Monoclinic V4CrFe3 from first principles

This crystal was modelled from VCr (Imma) by replacing 75% of the Cr by Fe in an ordered pattern.

The DFT code relaxed the cell in r2SCAN, with the DFT code's soft PAW datasets, plane waves to 500 eV, Gaussian smearing of 0.1 eV. A copy was also relaxed with the hybrid HSE06, PBEsol and the machine-learned potential MACE-MPA-0.

Computing times, on virtual CPUs of a shared AMD EPYC server
Method | k-points | One run
r2SCAN | 9×9×8 | 3 min on 1 CPU
PBEsol | 9×9×8 | 1.7 min on 1 CPU
r2SCAN (second run) | 9×9×8 | 1.7 min on 1 CPU
HSE06 | 7×7×7 | 81 s on 6 CPUs
MACE-MPA-0 | n/a | under 1 s on 1 CPU
One run is the wall time to compute the 8-atom cell from scratch, at fixed geometry with those k-points, plus any analysis of its bands, orbitals and charges, which differs between methods.

The properties listed below are for a state with no moment on Cr or Fe. HSE06 tends to make a metal's bands too wide and its moments too large, so a GGA is often nearer to measurement. The density of states is a broadened average over interpolated bands, and can be 20% or more from the value at the Fermi level itself.

The crystal is monoclinic, C2 (No. 5), with a = 4.898 Å, b = 8.211 Å, c = 4.897 Å, β = 108.8°. Its sites are V 4c (0.257, 0.498, 0.244), 2a (0, 0.746, 0), 2b (0, 0.252, 1/2); Fe 4c (0.245, 0.495, 0.744), 2a (0, 0.264, 0); Cr 2b (0, 0.750, 1/2).

At 0 K, r2SCAN finds no imaginary vibration at the zone centre. In r2SCAN it is unstable against its elements.

Formation energy (eV/atom): r2SCAN gives 0.109, HSE06 gives 0.470, PBEsol gives −0.126, MACE-MPA-0 gives −0.076
Volume per atom (Å³): r2SCAN gives 11.65, HSE06 gives 11.53, PBEsol gives 11.46, MACE-MPA-0 gives 12.17
Bulk modulus (GPa): PBEsol gives 250, MACE-MPA-0 gives 185
Density of states within 0.4 eV of E_F (states/eV per atom): r2SCAN gives 0.95, HSE06 gives 0.48, PBEsol gives 1.11
Shear modulus (GPa): PBEsol gives 105, MACE-MPA-0 gives 74
Debye temperature from elasticity (K): PBEsol gives 547, MACE-MPA-0 gives 464

It has no band gap in r2SCAN, and the states at the Fermi level are mainly Fe d and V d. It has none in HSE06 either.